Relaxed structures: Ba2SrIrO6

A uniaxial stress strained Ba2SrIrO6 along [001]. Positive strain is tensile. The atoms and the rest of the lattice relaxed, so that the only stress is the imposed one.

Ba2SrIrO6 (Fm-3m), spin-polarized, not the ground state, unstable to distortion according to a learned potential, relaxed in PBEsol (VASP):
{"group": "Fm-3m", "cell": {"a": 8.518}, "sites": [["Ba", "8c", 0.25, 0.25, 0.25], ["Ir", "4b", 0, 0, 0.5], ["O", "24e", 0, 0, 0.2742], ["Sr", "4a", 0, 0, 0]]}

Ba2SrIrO6 (Fm-3m), -1% uniaxial strain along [001], spin-polarized, not the ground state, relaxed in PBEsol (VASP):
{"group": "I4/mmm", "cell": {"a": 6.044, "c": 8.433}, "sites": [["Ba", "4d", 0, 0.5, 0.25], ["Ir", "2b", 0, 0, 0.5], ["O", "4e", 0, 0, 0.2734], ["O", "8h", 0.2256, 0.2256, 0.5], ["Sr", "2a", 0, 0, 0]]}

Ba2SrIrO6 (Fm-3m), -2% uniaxial strain along [001], spin-polarized, not the ground state, relaxed in PBEsol (VASP):
{"group": "I4/mmm", "cell": {"a": 6.054, "c": 8.347}, "sites": [["Ba", "4d", 0, 0.5, 0.25], ["Ir", "2b", 0, 0, 0.5], ["O", "4e", 0, 0, 0.2727], ["O", "8h", 0.2256, 0.2256, 0.5], ["Sr", "2a", 0, 0, 0]]}

Ba2SrIrO6 (Fm-3m), -3% uniaxial strain along [001], spin-polarized, not the ground state, relaxed in PBEsol (VASP):
{"group": "I4/mmm", "cell": {"a": 6.065, "c": 8.262}, "sites": [["Ba", "4d", 0, 0.5, 0.25], ["Ir", "2b", 0, 0, 0.5], ["O", "4e", 0, 0, 0.272], ["O", "8h", 0.2255, 0.2255, 0.5], ["Sr", "2a", 0, 0, 0]]}

Ba2SrIrO6 (Fm-3m), -3% uniaxial strain along [001], other dimensions held, spin-polarized, not the ground state, relaxed in PBEsol (VASP):
{"group": "I4/mmm", "cell": {"a": 6.023, "c": 8.262}, "sites": [["Ba", "4d", 0, 0.5, 0.25], ["Ir", "2b", 0, 0, 0.5], ["O", "4e", 0, 0, 0.272], ["O", "8h", 0.2262, 0.2262, 0.5], ["Sr", "2a", 0, 0, 0]]}
